Relaxed structures: Mn2Fe3Co

In Mn2Fe3Co, one Co atom in 6 was replaced by Ni, Zn or Ru. All runs used one cell of 36 atoms, in which the atoms and the lattice relaxed.

Mn2Fe3Co (P3m1), spin-polarized, relaxed in PBEsol:
{"group": "P3m1", "cell": {"a": 3.939, "c": 4.824}, "sites": [["Co", "1c", "2/3", "1/3", 0.6648], ["Fe", "1a", 0, 0, 0.4987], ["Fe", "1a", 0, 0, 0.9993], ["Fe", "1b", "1/3", "2/3", 0.3359], ["Mn", "1b", "1/3", "2/3", 0.8377], ["Mn", "1c", "2/3", "1/3", 0.1636]]}

Ni substituting for Co in Mn2Fe3Co (P3m1), 1 in 6, spin-polarized, relaxed in PBEsol:
{"group": "P31m", "cell": {"a": 6.83, "c": 9.659}, "sites": [["Co", "1a", 0, 0, 0.3324], ["Co", "2b", "1/3", "2/3", 0.3325], ["Co", "2b", "1/3", "2/3", 0.8322], ["Fe", "3c", 0, 0.3318, 0.9995], ["Fe", "3c", 0, 0.3335, 0.2494], ["Fe", "3c", 0, 0.3338, 0.4995], ["Fe", "3c", 0, 0.3365, 0.7484], ["Fe", "3c", 0, 0.6663, 0.1684], ["Fe", "3c", 0, 0.6684, 0.6682], ["Mn", "1a", 0, 0, 0.0841], ["Mn", "1a", 0, 0, 0.5796], ["Mn", "2b", "1/3", "2/3", 0.0819], ["Mn", "2b", "1/3", "2/3", 0.5815], ["Mn", "3c", 0, 0.6641, 0.9197], ["Mn", "3c", 0, 0.6666, 0.4188], ["Ni", "1a", 0, 0, 0.8324]]}

Zn substituting for Co in Mn2Fe3Co (P3m1), 1 in 6, spin-polarized, relaxed in PBEsol:
{"group": "P31m", "cell": {"a": 6.838, "c": 9.673}, "sites": [["Co", "1a", 0, 0, 0.3313], ["Co", "2b", "1/3", "2/3", 0.3325], ["Co", "2b", "1/3", "2/3", 0.8328], ["Fe", "3c", 0, 0.3301, 0.9989], ["Fe", "3c", 0, 0.3335, 0.2496], ["Fe", "3c", 0, 0.3341, 0.4997], ["Fe", "3c", 0, 0.3386, 0.7479], ["Fe", "3c", 0, 0.6664, 0.1681], ["Fe", "3c", 0, 0.6703, 0.669], ["Mn", "1a", 0, 0, 0.0851], ["Mn", "1a", 0, 0, 0.5761], ["Mn", "2b", "1/3", "2/3", 0.0824], ["Mn", "2b", "1/3", "2/3", 0.5814], ["Mn", "3c", 0, 0.6621, 0.9211], ["Mn", "3c", 0, 0.6668, 0.4186], ["Zn", "1a", 0, 0, 0.8304]]}

Ru substituting for Co in Mn2Fe3Co (P3m1), 1 in 6, spin-polarized, relaxed in PBEsol:
{"group": "P31m", "cell": {"a": 6.845, "c": 9.68}, "sites": [["Co", "1a", 0, 0, 0.3328], ["Co", "2b", "1/3", "2/3", 0.3322], ["Co", "2b", "1/3", "2/3", 0.8324], ["Fe", "3c", 0, 0.3318, 0.0003], ["Fe", "3c", 0, 0.3334, 0.2495], ["Fe", "3c", 0, 0.3337, 0.499], ["Fe", "3c", 0, 0.3414, 0.747], ["Fe", "3c", 0, 0.6659, 0.1687], ["Fe", "3c", 0, 0.6689, 0.6672], ["Mn", "1a", 0, 0, 0.087], ["Mn", "1a", 0, 0, 0.5787], ["Mn", "2b", "1/3", "2/3", 0.0816], ["Mn", "2b", "1/3", "2/3", 0.5811], ["Mn", "3c", 0, 0.6623, 0.9206], ["Mn", "3c", 0, 0.6667, 0.4189], ["Ru", "1a", 0, 0, 0.8334]]}
